Relaxed structures: SnSi3

Shear strain was applied to SnSi3 between [100] and [001]. The strain is the decrease of the right angle between them, in hundredths of a radian. Only the atoms relaxed in the strained cells.

SnSi3 (P-4m2), relaxed in MS2 (VASP):
{"group": "P-4m2", "cell": {"a": 4.024, "c": 5.757}, "sites": [["Si", "1b", 0.5, 0.5, 0], ["Si", "2g", 0, 0.5, 0.7757], ["Sn", "1d", 0, 0, 0.5]]}

SnSi3 (P-4m2), relaxed in optB88-vdW (CP2K):
{"group": "P-4m2", "cell": {"a": 4.069, "c": 5.801}, "sites": [["Si", "1b", 0.5, 0.5, 0], ["Si", "2g", 0, 0.5, 0.7752], ["Sn", "1d", 0, 0, 0.5]]}

SnSi3 (P-4m2), +1.8% shear strain between [100] and [001], relaxed in PBEsol (VASP):
{"group": "Pm", "cell": {"a": 4.03, "b": 4.03, "c": 5.73, "beta": 91.03}, "sites": [["Si", "1a", 0.5002, 0, 0.7749], ["Si", "1b", 0.0035, 0.5, 0.2252], ["Si", "1b", 0.5005, 0.5, 0], ["Sn", "1a", 0.9958, 0, 0.4999]]}

SnSi3 (P-4m2), +1.8% shear strain between [100] and [001], relaxed in PBE (ABINIT):
{"group": "Pm", "cell": {"a": 4.063, "b": 4.062, "c": 5.792, "beta": 91.03}, "sites": [["Si", "1a", 0.5004, 0, 0.7754], ["Si", "1b", 0.0031, 0.5, 0.2247], ["Si", "1b", 0.5003, 0.5, 0], ["Sn", "1a", 0.9962, 0, 0.4999]]}

SnSi3 (P-4m2), +1.8% shear strain between [100] and [001], relaxed in MS2 (VASP):
{"group": "Pm", "cell": {"a": 4.025, "b": 4.025, "c": 5.757, "beta": 91.03}, "sites": [["Si", "1a", 0.5001, 0, 0.7757], ["Si", "1b", 0.0035, 0.5, 0.2243], ["Si", "1b", 0.5006, 0.5, 0], ["Sn", "1a", 0.9958, 0, 0.4999]]}

SnSi3 (P-4m2), +1.8% shear strain between [100] and [001], relaxed in optB88-vdW (CP2K):
{"group": "Pm", "cell": {"a": 4.069, "b": 4.069, "c": 5.801, "beta": 91.03}, "sites": [["Si", "1a", 0.5003, 0, 0.7752], ["Si", "1b", 0.0028, 0.5, 0.2249], ["Si", "1b", 0.5003, 0.5, 0], ["Sn", "1a", 0.9966, 0, 0.5]]}

SnSi3 (P-4m2), +3.6% shear strain between [100] and [001], relaxed in PBEsol (VASP):
{"group": "Pm", "cell": {"a": 4.03, "b": 4.03, "c": 5.731, "beta": 92.06}, "sites": [["Si", "1a", 0.5003, 0, 0.7749], ["Si", "1b", 0.0072, 0.5, 0.2254], ["Si", "1b", 0.5011, 0.5, 0], ["Sn", "1a", 0.9914, 0, 0.4997]]}

SnSi3 (P-4m2), +3.6% shear strain between [100] and [001], relaxed in PBE (ABINIT):
{"group": "Pm", "cell": {"a": 4.063, "b": 4.062, "c": 5.793, "beta": 92.06}, "sites": [["Si", "1a", 0.5009, 0, 0.7755], ["Si", "1b", 0.0061, 0.5, 0.2248], ["Si", "1b", 0.5005, 0.5, 0], ["Sn", "1a", 0.9925, 0, 0.4998]]}

SnSi3 (P-4m2), +3.6% shear strain between [100] and [001], relaxed in MS2 (VASP):
{"group": "Pm", "cell": {"a": 4.025, "b": 4.025, "c": 5.758, "beta": 92.06}, "sites": [["Si", "1a", 0.5002, 0, 0.7758], ["Si", "1b", 0.007, 0.5, 0.2245], ["Si", "1b", 0.5012, 0.5, 0], ["Sn", "1a", 0.9916, 0, 0.4998]]}

SnSi3 (P-4m2), +3.6% shear strain between [100] and [001], relaxed in optB88-vdW (CP2K):
{"group": "Pm", "cell": {"a": 4.069, "b": 4.069, "c": 5.802, "beta": 92.06}, "sites": [["Si", "1a", 0.5006, 0, 0.7753], ["Si", "1b", 0.0056, 0.5, 0.225], ["Si", "1b", 0.5007, 0.5, 0.9999], ["Sn", "1a", 0.9931, 0, 0.4998]]}

SnSi3 (P-4m2), +5.4% shear strain between [100] and [001], relaxed in PBEsol (VASP):
{"group": "Pm", "cell": {"a": 4.031, "b": 4.03, "c": 5.732, "beta": 93.09}, "sites": [["Si", "1a", 0.5005, 0, 0.775], ["Si", "1b", 0.0107, 0.5, 0.2257], ["Si", "1b", 0.5016, 0.5, 0.9999], ["Sn", "1a", 0.9872, 0, 0.4994]]}

SnSi3 (P-4m2), +5.4% shear strain between [100] and [001], relaxed in PBE (ABINIT):
{"group": "Pm", "cell": {"a": 4.064, "b": 4.062, "c": 5.794, "beta": 93.09}, "sites": [["Si", "1a", 0.5013, 0, 0.7756], ["Si", "1b", 0.0092, 0.5, 0.225], ["Si", "1b", 0.5008, 0.5, 0.9999], ["Sn", "1a", 0.9887, 0, 0.4995]]}

SnSi3 (P-4m2), +5.4% shear strain between [100] and [001], relaxed in MS2 (VASP):
{"group": "Pm", "cell": {"a": 4.026, "b": 4.025, "c": 5.759, "beta": 93.09}, "sites": [["Si", "1a", 0.5003, 0, 0.7759], ["Si", "1b", 0.0105, 0.5, 0.2248], ["Si", "1b", 0.5018, 0.5, 0.9999], ["Sn", "1a", 0.9873, 0, 0.4994]]}

SnSi3 (P-4m2), +5.4% shear strain between [100] and [001], relaxed in optB88-vdW (CP2K):
{"group": "Pm", "cell": {"a": 4.07, "b": 4.069, "c": 5.803, "beta": 93.09}, "sites": [["Si", "1a", 0.5008, 0, 0.7754], ["Si", "1b", 0.0084, 0.5, 0.2252], ["Si", "1b", 0.5011, 0.5, 0.9999], ["Sn", "1a", 0.9897, 0, 0.4995]]}
